Relaxed structures: MgHf4S8

In MgHf4S8, one S atom in 16 (site 2 of 3) was replaced by N, P or Br. All runs used one cell of 26 atoms, in which the atoms and the lattice relaxed.

MgHf4S8 (C2/m), relaxed in r2SCAN:
{"group": "C2/m", "cell": {"a": 12.435, "b": 7.197, "c": 8.75, "beta": 134.68}, "sites": [["Hf", "4h", 0, 0.2574, 0.5], ["Hf", "4i", 0.2363, 0.5, 0.4775], ["Mg", "2a", 0, 0, 0], ["S", "4i", 0.0274, 0, 0.7297], ["S", "4i", 0.0413, 0.5, 0.7464], ["S", "8j", 0.2125, 0.2428, 0.2568]]}

MgHf4S8 (C2/m), relaxed in PBEsol:
{"group": "C2/m", "cell": {"a": 12.258, "b": 7.09, "c": 8.669, "beta": 134.4}, "sites": [["Hf", "4h", 0, 0.2573, 0.5], ["Hf", "4i", 0.2382, 0.5, 0.4816], ["Mg", "2a", 0, 0, 0], ["S", "4i", 0.0309, 0, 0.7342], ["S", "4i", 0.0423, 0.5, 0.7493], ["S", "8j", 0.2115, 0.2453, 0.2538]]}

MgHf4S8 (C2/m), relaxed in HSE06:
{"group": "C2/m", "cell": {"a": 12.407, "b": 7.183, "c": 8.779, "beta": 134.41}, "sites": [["Hf", "4h", 0, 0.2574, 0.5], ["Hf", "4i", 0.237, 0.5, 0.4789], ["Mg", "2a", 0, 0, 0], ["S", "4i", 0.0271, 0, 0.729], ["S", "4i", 0.0405, 0.5, 0.7447], ["S", "8j", 0.2128, 0.2427, 0.2578]]}

N substituting for S (site 2 of 3) in MgHf4S8 (C2/m), 1 in 16, relaxed in r2SCAN:
26
Lattice="0 -7.1912 0 -0.1031 3.5956 -6.218 12.4172 0 0.0852" pbc="T T T"
S 1.019 -1.865 -4.641
S 7.154 -1.761 -4.585
S 10.27 0 -4.613
S 7.154 1.761 -4.585
S 1.019 1.865 -4.641
S 10.341 -3.596 -4.531
S 4.13 0 -4.49
N 4.06 -3.596 -3.914
Hf 5.979 -3.596 -3.26
Hf 12.336 0 -3.209
Hf 3.109 -5.225 -3.135
Hf 3.109 -1.966 -3.135
Hf 9.268 -1.756 -3.083
Hf 9.268 1.756 -3.083
Hf 12.354 -3.596 -2.917
Hf 6.22 0 -2.912
S 8.157 -3.596 -1.691
S 1.982 0 -1.747
S 11.326 -5.458 -1.558
S 11.326 -1.734 -1.558
S 5.135 -5.374 -1.529
S 1.98 -3.596 -1.55
S 5.135 -1.817 -1.529
S 8.285 0 -1.543
Mg 6.212 -3.596 0.021
Mg 0.067 0 -0.049

N substituting for S (site 2 of 3) in MgHf4S8 (C2/m), 1 in 16, relaxed in PBEsol:
26
Lattice="0 -7.0925 0 -0.098 3.5463 -6.1909 12.2575 0 0.0771" pbc="T T T"
S 1.008 -1.821 -4.635
S 7.078 -1.75 -4.589
S 10.145 0 -4.616
S 1.008 1.821 -4.635
S 7.078 1.75 -4.589
S 10.194 -3.546 -4.54
S 4.066 0 -4.498
N 4.012 -3.546 -3.918
Hf 5.916 -3.546 -3.232
Hf 12.172 0 -3.176
Hf 3.065 -5.162 -3.122
Hf 3.065 -1.931 -3.122
Hf 9.153 -1.73 -3.075
Hf 9.153 1.73 -3.075
Hf 12.198 -3.546 -2.93
Hf 6.145 0 -2.929
S 8.069 -3.546 -1.666
S 1.972 0 -1.717
S 11.175 -5.367 -1.536
S 5.067 -5.313 -1.517
S 1.951 -3.546 -1.528
S 5.067 -1.779 -1.517
S 11.175 -1.726 -1.536
S 8.176 0 -1.524
Mg 6.129 -3.546 0.016
Mg 0.064 0 -0.044

N substituting for S (site 2 of 3) in MgHf4S8 (C2/m), 1 in 16, relaxed in HSE06:
26
Lattice="0 -7.1855 0 -0.1119 3.5927 -6.2654 12.3939 0 0.1037" pbc="T T T"
S 1.006 -1.867 -4.661
S 1.006 1.867 -4.661
S 10.316 -3.593 -4.558
S 7.139 -1.757 -4.607
S 10.249 0 -4.627
S 7.139 1.757 -4.607
S 4.125 0 -4.502
N 4.045 -3.593 -3.92
Hf 5.969 -3.593 -3.279
Hf 3.094 -5.219 -3.15
Hf 3.094 -1.966 -3.15
Hf 12.295 0 -3.205
Hf 9.253 -1.754 -3.094
Hf 9.253 1.754 -3.094
Hf 12.299 -3.593 -2.925
Hf 6.231 0 -2.931
S 1.972 0 -1.763
S 8.128 -3.593 -1.706
S 11.299 -5.458 -1.554
S 1.963 -3.593 -1.572
S 11.299 -1.727 -1.554
S 5.129 -5.369 -1.55
S 5.129 -1.816 -1.55
S 8.276 0 -1.544
Mg 6.195 -3.593 0.025
Mg 0.074 0 -0.045

P substituting for S (site 2 of 3) in MgHf4S8 (C2/m), 1 in 16, relaxed in r2SCAN:
26
Lattice="0 -7.2354 0 -0.0795 3.6177 -6.2029 12.4863 0 0.0381" pbc="T T T"
Mg -0.041 -3.618 -6.201
P 4.08 -3.618 -4.682
S 0.971 -1.866 -4.592
S 7.251 -1.737 -4.574
S 10.331 0 -4.574
S 7.251 1.737 -4.574
S 0.971 1.866 -4.592
S 10.405 -3.618 -4.476
S 4.175 0 -4.496
Hf 6.12 -3.618 -3.276
Hf 12.424 0 -3.199
Hf 3.11 -5.333 -3.128
Hf 3.11 -1.902 -3.128
Hf 9.32 -1.762 -3.058
Hf 9.32 1.762 -3.058
Hf -0.017 -3.618 -2.934
Hf 6.238 0 -2.917
S 8.236 -3.618 -1.664
S 2.001 0 -1.701
S 5.176 -5.37 -1.577
S 2.063 -3.618 -1.566
S 5.176 -1.865 -1.577
S 11.408 -5.488 -1.548
S 11.408 -1.748 -1.548
S 8.321 0 -1.536
Mg 6.236 -3.618 0.016

P substituting for S (site 2 of 3) in MgHf4S8 (C2/m), 1 in 16, relaxed in PBEsol:
26
Lattice="0 -7.1265 0 -0.0771 3.5633 -6.1681 12.3052 0 0.0354" pbc="T T T"
Mg -0.043 -3.563 -6.165
P 4.029 -3.563 -4.683
S 0.968 -1.82 -4.587
S 7.151 -1.729 -4.571
S 10.19 0 -4.571
S 7.151 1.729 -4.571
S 0.968 1.82 -4.587
S 10.241 -3.563 -4.483
S 4.097 0 -4.501
Hf 6.035 -3.563 -3.229
Hf 12.247 0 -3.158
Hf 3.063 -5.259 -3.107
Hf 3.063 -1.868 -3.107
Hf 9.185 -1.735 -3.046
Hf 9.185 1.735 -3.046
Hf -0.012 -3.563 -2.942
Hf 6.146 0 -2.929
S 1.997 0 -1.66
S 8.129 -3.563 -1.631
S 11.236 -5.388 -1.523
S 5.091 -5.31 -1.545
S 2.028 -3.563 -1.536
S 5.091 -1.816 -1.545
S 11.236 -1.739 -1.523
S 8.195 0 -1.512
Mg 6.143 -3.563 0.015

P substituting for S (site 2 of 3) in MgHf4S8 (C2/m), 1 in 16, relaxed in HSE06:
26
Lattice="0 -7.2258 0 -0.0807 3.6129 -6.2489 12.4646 0 0.0411" pbc="T T T"
Mg -0.035 3.613 -6.248
P 4.073 -3.613 -4.711
S 0.967 -1.866 -4.619
S 7.236 -1.731 -4.599
S 10.311 0 -4.596
S 7.236 1.731 -4.599
S 0.967 1.866 -4.619
S 10.388 -3.613 -4.501
S 4.168 0 -4.522
Hf 6.109 -3.613 -3.291
Hf 3.106 -5.324 -3.15
Hf 3.106 -1.902 -3.15
Hf 12.399 0 -3.215
Hf 9.302 -1.76 -3.079
Hf 9.302 1.76 -3.079
Hf -0.018 -3.613 -2.963
Hf 6.227 0 -2.941
S 8.217 -3.613 -1.681
S 1.998 0 -1.722
S 11.389 -5.483 -1.565
S 5.167 -5.361 -1.592
S 2.058 -3.613 -1.586
S 5.167 -1.864 -1.592
S 11.389 -1.743 -1.565
S 8.308 0 -1.555
Mg 6.22 -3.613 0.018

Br substituting for S (site 2 of 3) in MgHf4S8 (C2/m), 1 in 16, relaxed in r2SCAN:
26
Lattice="0 -7.1917 0 -0.037 3.5958 -6.245 12.4366 0 -0.0447" pbc="T T T"
Mg 12.338 -3.596 -6.253
Br 4.097 -3.596 -4.851
S 7.25 -1.743 -4.694
S 10.319 0 -4.722
S 7.25 1.743 -4.694
S 10.377 -3.596 -4.593
S 0.989 -1.839 -4.619
S 4.147 0 -4.557
S 0.989 1.839 -4.619
Hf 6.366 -3.596 -3.258
Hf 12.329 0 -3.253
Hf 9.349 -1.722 -3.161
Hf 9.349 1.722 -3.161
Hf 2.992 -1.751 -3.09
Hf 2.992 1.751 -3.09
Hf -0.015 -3.596 -2.963
Hf 6.282 0 -3.036
S 5.182 -5.318 -1.7
S 8.282 -3.596 -1.688
S 5.182 -1.874 -1.7
S 11.378 -5.431 -1.605
S 2.101 -3.596 -1.608
S 11.378 -1.76 -1.605
S 2.002 0 -1.612
S 8.307 0 -1.614
Mg 6.202 -3.596 -0.044

Br substituting for S (site 2 of 3) in MgHf4S8 (C2/m), 1 in 16, relaxed in PBEsol:
26
Lattice="0 -7.079 0 -0.0402 3.5395 -6.2176 12.2517 0 -0.0369" pbc="T T T"
Mg 12.16 -3.54 -6.225
Br 4.043 -3.54 -4.848
S 7.146 -1.736 -4.682
S 10.167 0 -4.708
S 7.146 1.736 -4.682
S 10.202 -3.54 -4.596
S 0.983 -1.793 -4.624
S 4.073 0 -4.562
S 0.983 1.793 -4.624
Hf 6.246 -3.54 -3.209
Hf 12.151 0 -3.219
Hf 2.958 -1.74 -3.079
Hf 9.201 -1.703 -3.138
Hf 2.958 1.74 -3.079
Hf 9.201 1.703 -3.138
Hf -0.015 -3.54 -2.982
Hf 6.182 0 -3.035
S 5.092 -5.255 -1.658
S 5.092 -1.824 -1.658
S 11.202 -5.329 -1.578
S 2.058 -3.54 -1.577
S 8.17 -3.54 -1.644
S 11.202 -1.75 -1.578
S 1.985 0 -1.589
S 8.177 0 -1.582
Mg 6.115 -3.54 -0.032

Br substituting for S (site 2 of 3) in MgHf4S8 (C2/m), 1 in 16, relaxed in HSE06:
26
Lattice="0 -7.1773 0 -0.0394 3.5886 -6.3005 12.4013 0 -0.0401" pbc="T T T"
Mg 12.299 -3.589 -6.298
Br 4.082 -3.589 -4.865
S 10.293 0 -4.76
S 7.23 -1.736 -4.732
S 7.23 1.736 -4.732
S 10.343 -3.589 -4.626
S 0.977 -1.837 -4.646
S 4.133 0 -4.582
S 0.977 1.837 -4.646
Hf 6.368 -3.589 -3.289
Hf 12.278 0 -3.253
Hf 9.336 -1.709 -3.187
Hf 9.336 1.709 -3.187
Hf 2.965 -1.746 -3.118
Hf 6.282 0 -3.075
Hf 2.965 1.746 -3.118
Hf 12.368 -3.589 -3.031
S 5.172 -5.301 -1.739
S 8.265 -3.589 -1.709
S 5.172 -1.876 -1.739
S 11.343 -5.417 -1.608
S 2.09 -3.589 -1.631
S 11.343 -1.76 -1.608
S 1.995 0 -1.622
S 8.283 0 -1.633
Mg 6.181 -3.589 -0.052
